Relaxed structures: HfZrTi2Si8

Biaxial strain was applied to HfZrTi2Si8 in the (001) plane. Positive strain is tensile. Indices refer to the conventional cell of the ordered crystal (Cm). The atoms and the rest of the lattice relaxed, so that the only stress is the imposed one.

HfZrTi2Si8 (Cm), relaxed in PBE (VASP):
{"group": "Cm", "cell": {"a": 7.235, "b": 7.242, "c": 7.32, "beta": 104.31}, "sites": [["Hf", "2a", 0.428, 0, 0.2122], ["Si", "2a", 0.0929, 0.5, 0.8724], ["Si", "2a", 0.0933, 0, 0.8722], ["Si", "2a", 0.2529, 0.5, 0.513], ["Si", "2a", 0.2538, 0, 0.5128], ["Si", "4b", 0.0031, 0.2504, 0.5125], ["Si", "4b", 0.149, 0.2499, 0.0961], ["Ti", "4b", 0.3235, 0.2498, 0.7939], ["Zr", "2a", 0.428, 0.5, 0.2121]]}

HfZrTi2Si8 (Cm), -0.5% biaxial strain in the (001) plane, relaxed in PBE (VASP):
{"group": "Cm", "cell": {"a": 7.199, "b": 7.206, "c": 7.343, "beta": 104.19}, "sites": [["Hf", "2a", 0.0719, 0.5, 0.7871], ["Si", "2a", 0.2462, 0.5, 0.4871], ["Si", "2a", 0.2471, 0, 0.4869], ["Si", "2a", 0.4067, 0.5, 0.1277], ["Si", "2a", 0.407, 0, 0.1275], ["Si", "4b", 0.3512, 0.2501, 0.9047], ["Si", "4b", 0.4969, 0.2496, 0.4872], ["Ti", "4b", 0.1765, 0.2502, 0.2064], ["Zr", "2a", 0.0718, 0, 0.7873]]}

HfZrTi2Si8 (Cm), +0.5% biaxial strain in the (001) plane, relaxed in PBE (VASP):
{"group": "Cm", "cell": {"a": 7.272, "b": 7.278, "c": 7.298, "beta": 104.44}, "sites": [["Hf", "2a", 0.0721, 0.5, 0.7883], ["Si", "2a", 0.2462, 0.5, 0.4873], ["Si", "2a", 0.2472, 0, 0.4871], ["Si", "2a", 0.4067, 0.5, 0.1278], ["Si", "2a", 0.4071, 0, 0.1276], ["Si", "4b", 0.3508, 0.2501, 0.9032], ["Si", "4b", 0.497, 0.2495, 0.4876], ["Ti", "4b", 0.1764, 0.2502, 0.2058], ["Zr", "2a", 0.0721, 0, 0.7885]]}

HfZrTi2Si8 (Cm), +1% biaxial strain in the (001) plane, relaxed in PBE (VASP):
{"group": "Cm", "cell": {"a": 7.308, "b": 7.314, "c": 7.276, "beta": 104.56}, "sites": [["Hf", "2a", 0.4277, 0, 0.2111], ["Si", "2a", 0.0928, 0.5, 0.8723], ["Si", "2a", 0.0933, 0, 0.8721], ["Si", "2a", 0.2528, 0.5, 0.5128], ["Si", "2a", 0.2538, 0, 0.5126], ["Si", "4b", 0.003, 0.2505, 0.5122], ["Si", "4b", 0.1493, 0.2499, 0.0975], ["Ti", "4b", 0.3236, 0.2498, 0.7944], ["Zr", "2a", 0.4278, 0.5, 0.2109]]}

HfZrTi2Si8 (Cm), +1% biaxial strain in the (001) plane, other dimensions held, relaxed in PBE (VASP):
{"group": "Cm", "cell": {"a": 7.308, "b": 7.314, "c": 7.324, "beta": 104.45}, "sites": [["Hf", "2a", 0.4279, 0, 0.2118], ["Si", "2a", 0.093, 0.5, 0.873], ["Si", "2a", 0.0934, 0, 0.8728], ["Si", "2a", 0.2527, 0.5, 0.5127], ["Si", "2a", 0.2537, 0, 0.5125], ["Si", "4b", 0.003, 0.2505, 0.5122], ["Si", "4b", 0.1492, 0.2499, 0.0968], ["Ti", "4b", 0.3235, 0.2498, 0.7938], ["Zr", "2a", 0.4279, 0.5, 0.2116]]}
